Relaxed structures: InGeTe2

In InGeTe2, every Ge atom was replaced by Ti, Sn or Pb. Each began in the structure of InGeTe2, and the atoms and the lattice relaxed within its symmetry.

InGeTe2 (P4/mmm), relaxed in mBEEF (VASP):
{"group": "P4/mmm", "cell": {"a": 4.275, "c": 6.052}, "sites": [["Ge", "1d", 0.5, 0.5, 0.5], ["In", "1a", 0, 0, 0], ["Te", "1b", 0, 0, 0.5], ["Te", "1c", 0.5, 0.5, 0]]}

InTiTe2 (P4/mmm), spin-polarized, unstable to distortion according to a learned potential, relaxed in PBEsol (Quantum ESPRESSO):
{"group": "P4/mmm", "cell": {"a": 4.186, "c": 5.943}, "sites": [["In", "1a", 0, 0, 0], ["Te", "1b", 0, 0, 0.5], ["Te", "1c", 0.5, 0.5, 0], ["Ti", "1d", 0.5, 0.5, 0.5]]}

InTiTe2 (P4/mmm), spin-polarized, unstable to distortion according to a learned potential, relaxed in mBEEF (VASP):
{"group": "P4/mmm", "cell": {"a": 4.244, "c": 6.079}, "sites": [["In", "1a", 0, 0, 0], ["Te", "1b", 0, 0, 0.5], ["Te", "1c", 0.5, 0.5, 0], ["Ti", "1d", 0.5, 0.5, 0.5]]}

InSnTe2 (P4/mmm), relaxed in r2SCAN (VASP):
{"group": "P4/mmm", "cell": {"a": 4.461, "c": 6.292}, "sites": [["In", "1a", 0, 0, 0], ["Sn", "1d", 0.5, 0.5, 0.5], ["Te", "1b", 0, 0, 0.5], ["Te", "1c", 0.5, 0.5, 0]]}

InSnTe2 (P4/mmm), relaxed in PBEsol (Quantum ESPRESSO):
{"group": "P4/mmm", "cell": {"a": 4.393, "c": 6.205}, "sites": [["In", "1a", 0, 0, 0], ["Sn", "1d", 0.5, 0.5, 0.5], ["Te", "1b", 0, 0, 0.5], ["Te", "1c", 0.5, 0.5, 0]]}

InSnTe2 (P4/mmm), relaxed in mBEEF (VASP):
{"group": "P4/mmm", "cell": {"a": 4.431, "c": 6.258}, "sites": [["In", "1a", 0, 0, 0], ["Sn", "1d", 0.5, 0.5, 0.5], ["Te", "1b", 0, 0, 0.5], ["Te", "1c", 0.5, 0.5, 0]]}

InPbTe2 (P4/mmm), relaxed in r2SCAN (VASP):
{"group": "P4/mmm", "cell": {"a": 4.527, "c": 6.412}, "sites": [["In", "1a", 0, 0, 0], ["Pb", "1d", 0.5, 0.5, 0.5], ["Te", "1b", 0, 0, 0.5], ["Te", "1c", 0.5, 0.5, 0]]}

InPbTe2 (P4/mmm), relaxed in mBEEF (VASP):
{"group": "P4/mmm", "cell": {"a": 4.511, "c": 6.376}, "sites": [["In", "1a", 0, 0, 0], ["Pb", "1d", 0.5, 0.5, 0.5], ["Te", "1b", 0, 0, 0.5], ["Te", "1c", 0.5, 0.5, 0]]}

InPbTe2 (P4/mmm), held on the lattice of InGeTe2, relaxed in r2SCAN (VASP):
{"group": "P4/mmm", "cell": {"a": 4.317, "c": 6.106}, "sites": [["In", "1a", 0, 0, 0], ["Pb", "1d", 0.5, 0.5, 0.5], ["Te", "1b", 0, 0, 0.5], ["Te", "1c", 0.5, 0.5, 0]]}

InPbTe2 (P4/mmm), held on the lattice of InGeTe2, relaxed in PBEsol (Quantum ESPRESSO):
{"group": "P4/mmm", "cell": {"a": 4.257, "c": 6.029}, "sites": [["In", "1a", 0, 0, 0], ["Pb", "1d", 0.5, 0.5, 0.5], ["Te", "1b", 0, 0, 0.5], ["Te", "1c", 0.5, 0.5, 0]]}

InPbTe2 (P4/mmm), held on the lattice of InGeTe2, relaxed in mBEEF (VASP):
{"group": "P4/mmm", "cell": {"a": 4.274, "c": 6.053}, "sites": [["In", "1a", 0, 0, 0], ["Pb", "1d", 0.5, 0.5, 0.5], ["Te", "1b", 0, 0, 0.5], ["Te", "1c", 0.5, 0.5, 0]]}
